AgZn2GaO4 (P2/m)

AgZn2GaO4 was built from AgCd2FeO4 (P2; itself made from CdMnO2 by substitution) by replacing Fe by Ga, then replacing Cd by Zn.

PBEsol: plane-wave DFT (VASP), gave the structure
MACE-MPA-0: machine-learned potential, relaxed for itself

Computing times, on virtual CPUs of a shared server
Method | k-points | One run
PBEsol (VASP) | 5×9×6 | 3.9 min on 1 CPU
MACE-MPA-0 | n/a | under 1 s on 1 CPU
One run is the wall time to compute the 8-atom cell from scratch, at fixed geometry with those k-points, plus any analysis of its bands, orbitals and charges, which differs between methods.

The cell's proportions changed by 81% as it relaxed. A machine-learned potential finds that this structure, once disturbed, distorts and gains at least 17 meV per atom.

The crystal is monoclinic (P2/m). Its primitive cell in extended XYZ format, in Å:
8
Lattice="9.7488 0 -1.6408 0 2.9584 0 -4.8576 0 3.942" pbc="T T T"
O 5.481 0.74 1.067
O -1.705 2.219 3.177
O -0.59 0.74 1.235
O 6.597 2.219 -0.875
Ga -2.429 0.74 1.971
Ag 2.446 2.219 1.151
Zn 0 2.219 0
Zn 4.874 0.74 -0.82

Ga has 6 O at 1.98 to 2.04 Å.

Band gap (eV): PBEsol gives 0.67
Formation energy (eV/atom): PBEsol gives −1.245, MACE-MPA-0 gives −1.297
Volume per atom (Å³): PBEsol gives 11.26, MACE-MPA-0 gives 11.81
Bulk modulus (GPa): MACE-MPA-0 gives 136
Harmonic-mean electron mass (m_e): PBEsol gives 0.414
Harmonic-mean hole mass (m_e): PBEsol gives 0.59

In PBEsol the gap is indirect; the valence edge is mainly Ag d and O p.

At 0 K, MACE-MPA-0 finds it unstable, with imaginary vibration at the zone centre (down to 67i cm⁻¹).